Relaxed structures: SiO2

The outermost plane of O on both faces of a (0001) film of SiO2 was replaced by S or Se. The film has 12 atoms in its cell. They relaxed, at the in-plane lattice that an earlier step gave it.

A (0001) film of SiO2, about 7 Å thick, relaxed in PBE (GPAW):
12
Lattice="5.0293 0 0 -2.5147 4.3555 0 0 0 19.9478" pbc="T T F"
O 0.597 1.824 6.632
Si -0.631 1.969 7.538
O 3.355 0.801 7.954
O -1.069 3.304 8.398
Si 2.333 0.167 9.054
O 1.3 1.297 9.67
O 0.742 3.878 10.277
Si 1.204 2.419 10.893
O 2.702 2.577 11.55
O 0.144 1.85 11.993
Si 3.64 1.531 12.41
O 3.152 0.395 13.316

A (0001) film of SiO2, about 7 Å thick, with S for the outermost O, relaxed in PBE (GPAW):
12
Lattice="5.0293 0 0 -2.5147 4.3555 0 0 0 19.6624" pbc="T T F"
S 0.482 1.915 5.745
Si -0.761 1.99 7.237
O 3.353 0.768 7.807
O -1.049 3.254 8.263
Si 2.365 0.106 8.923
O 1.332 1.234 9.532
O 0.78 3.819 10.13
Si 1.241 2.361 10.739
O 2.736 2.535 11.399
O 0.173 1.836 11.856
Si 3.686 1.654 12.425
S 3.13 0.54 13.917

A (0001) film of SiO2, about 7 Å thick, with Se for the outermost O, relaxed in PBE (GPAW):
12
Lattice="5.0293 0 0 -2.5147 4.3555 0 0 0 19.6624" pbc="T T F"
Se 0.496 1.926 5.569
Si -0.79 2.001 7.205
O 3.36 0.765 7.808
O -1.046 3.254 8.254
Si 2.37 0.099 8.922
O 1.341 1.226 9.536
O 0.782 3.807 10.126
Si 1.244 2.352 10.74
O 2.734 2.533 11.409
O 0.172 1.829 11.854
Si 3.692 1.685 12.457
Se 3.113 0.533 14.093
